Relaxed structures: NbS2

A uniaxial stress strained NbS2 along [11-20]. Positive strain is tensile. The atoms and the rest of the lattice relaxed, so that the only stress is the imposed one.

NbS2 (P63/mmc), +1% uniaxial strain along [11-20], relaxed in rVV10 (our DFT code):
{"group": "Cmcm", "cell": {"a": 3.41, "b": 5.826, "c": 11.975}, "sites": [["Nb", "4c", 0, 0.0032, 0.25], ["S", "8f", 0, 0.3312, 0.619]]}

NbS2 (P63/mmc), +1% uniaxial strain along [11-20], relaxed in HSE06+D3(BJ) (our DFT code):
{"group": "Cmcm", "cell": {"a": 3.305, "b": 5.651, "c": 11.422}, "sites": [["Nb", "4c", 0, 0.0028, 0.25], ["S", "8f", 0, 0.3317, 0.6145]]}

NbS2 (P63/mmc), +1% uniaxial strain along [11-20], relaxed in LDA (SIESTA):
{"group": "Cmcm", "cell": {"a": 3.313, "b": 5.664, "c": 11.302}, "sites": [["Nb", "4c", 0, 0.0027, 0.25], ["S", "8f", 0, 0.3317, 0.6126]]}

NbS2 (P63/mmc), +2% uniaxial strain along [11-20], relaxed in rVV10 (our DFT code):
{"group": "Cmcm", "cell": {"a": 3.443, "b": 5.805, "c": 11.953}, "sites": [["Nb", "4c", 0, 0.0056, 0.25], ["S", "8f", 0, 0.3298, 0.619]]}

NbS2 (P63/mmc), +2% uniaxial strain along [11-20], relaxed in HSE06+D3(BJ) (our DFT code):
{"group": "Cmcm", "cell": {"a": 3.338, "b": 5.633, "c": 11.415}, "sites": [["Nb", "4c", 0, 0.0063, 0.25], ["S", "8f", 0, 0.3298, 0.6148]]}

NbS2 (P63/mmc), +2% uniaxial strain along [11-20], relaxed in LDA (SIESTA):
{"group": "Cmcm", "cell": {"a": 3.346, "b": 5.646, "c": 11.286}, "sites": [["Nb", "4c", 0, 0.0048, 0.25], ["S", "8f", 0, 0.3306, 0.6128]]}

NbS2 (P63/mmc), +3% uniaxial strain along [11-20], relaxed in r2SCAN+D3(BJ) (our DFT code):
{"group": "Cmcm", "cell": {"a": 3.433, "b": 5.709, "c": 11.909}, "sites": [["Nb", "4c", 0, 0.0085, 0.25], ["S", "8f", 0, 0.3283, 0.6206]]}

NbS2 (P63/mmc), +3% uniaxial strain along [11-20], relaxed in rVV10 (our DFT code):
{"group": "Cmcm", "cell": {"a": 3.477, "b": 5.784, "c": 11.939}, "sites": [["Nb", "4c", 0, 0.0085, 0.25], ["S", "8f", 0, 0.328, 0.6192]]}

NbS2 (P63/mmc), +3% uniaxial strain along [11-20], relaxed in HSE06+D3(BJ) (our DFT code):
{"group": "Cmcm", "cell": {"a": 3.371, "b": 5.613, "c": 11.414}, "sites": [["Nb", "4c", 0, 0.0099, 0.25], ["S", "8f", 0, 0.328, 0.6151]]}

NbS2 (P63/mmc), +3% uniaxial strain along [11-20], relaxed in LDA (SIESTA):
{"group": "Cmcm", "cell": {"a": 3.379, "b": 5.627, "c": 11.272}, "sites": [["Nb", "4c", 0, 0.0067, 0.25], ["S", "8f", 0, 0.3297, 0.613]]}

NbS2 (P63/mmc), +3% uniaxial strain along [11-20], other dimensions held, relaxed in r2SCAN+D3(BJ) (our DFT code):
{"group": "Cmcm", "cell": {"a": 3.433, "b": 5.773, "c": 11.951}, "sites": [["Nb", "4c", 0, 0.006, 0.25], ["S", "8f", 0, 0.3298, 0.6214]]}

NbS2 (P63/mmc), +3% uniaxial strain along [11-20], other dimensions held, relaxed in rVV10 (our DFT code):
{"group": "Cmcm", "cell": {"a": 3.477, "b": 5.847, "c": 11.993}, "sites": [["Nb", "4c", 0, 0.0057, 0.25], ["S", "8f", 0, 0.3298, 0.6201]]}

NbS2 (P63/mmc), +3% uniaxial strain along [11-20], other dimensions held, relaxed in HSE06+D3(BJ) (our DFT code):
{"group": "Cmcm", "cell": {"a": 3.371, "b": 5.668, "c": 11.434}, "sites": [["Nb", "4c", 0, 0.0079, 0.25], ["S", "8f", 0, 0.3292, 0.6157]]}

NbS2 (P63/mmc), +3% uniaxial strain along [11-20], other dimensions held, relaxed in LDA (SIESTA):
{"group": "Cmcm", "cell": {"a": 3.379, "b": 5.682, "c": 11.314}, "sites": [["Nb", "4c", 0, 0.0051, 0.25], ["S", "8f", 0, 0.3306, 0.6138]]}
